Crystal record: Ti3Nb3C4 (P3m1)

Ti3Nb3C4 was modelled from Ti3V3C4 (P3m1; itself made from Ti3C2 by substitution) by replacing V by Nb.

Method
We optimised the atoms and lattice with plane-wave LDA, keeping the symmetry. For comparison we relaxed it with the machine-learned potential MACE-MPA-0 and r2SCAN.

Computing times, on virtual CPUs of a shared Intel Xeon (Granite Rapids) server
Method | k-points | One run
LDA | 13×13×3 | 1.7 min on 1 CPU
r2SCAN | 13×13×3 | 70 s on 1 CPU
MACE-MPA-0 | n/a | under 1 s on 1 CPU
One run is the wall time to compute the 10-atom cell from scratch, at fixed geometry with those k-points, plus any analysis of its bands, orbitals and charges, which differs between methods.

A machine-learned potential finds that this structure, once disturbed, distorts and gains at least 94 meV per atom. The density of states is a broadened average over interpolated bands, and can be 20% or more from the value at the Fermi level itself. The formation energy's elemental references include diamond-cubic C.

Properties
Formation energy (eV/atom): LDA gives −0.596, MACE-MPA-0 gives −0.556, r2SCAN gives −0.662
Volume per atom (Å³): LDA gives 12.24, MACE-MPA-0 gives 13.01, r2SCAN gives 12.82
Density of states at E_F (states/eV per atom): LDA gives 0.61, r2SCAN gives 0.64

It has no band gap in LDA, and the states at the Fermi level are mainly Ti d and Nb d.

Stability
At 0 K, MACE-MPA-0 finds it unstable, with imaginary vibration at the zone centre (down to 76i cm⁻¹).

Structure
data_Ti3Nb3C4
_symmetry_space_group_name_H-M 'P3m1'
_symmetry_Int_Tables_number 156
_cell_length_a 3.065
_cell_length_b 3.065
_cell_length_c 15.039
_cell_angle_alpha 90
_cell_angle_beta 90
_cell_angle_gamma 120
loop_
_atom_site_label
_atom_site_fract_x
_atom_site_fract_y
_atom_site_fract_z
C1 0.6667 0.3333 0.9124
C2 0.3333 0.6667 0.4182
C3 0.6667 0.3333 0.5855
C4 0.3333 0.6667 0.0903
Ti1 0.6667 0.3333 0.1609
Ti2 0.3333 0.6667 0.6544
Ti3 0 0 0.5004
Nb1 0.3333 0.6667 0.8354
Nb2 0.6667 0.3333 0.3411
Nb3 0 0 0.0014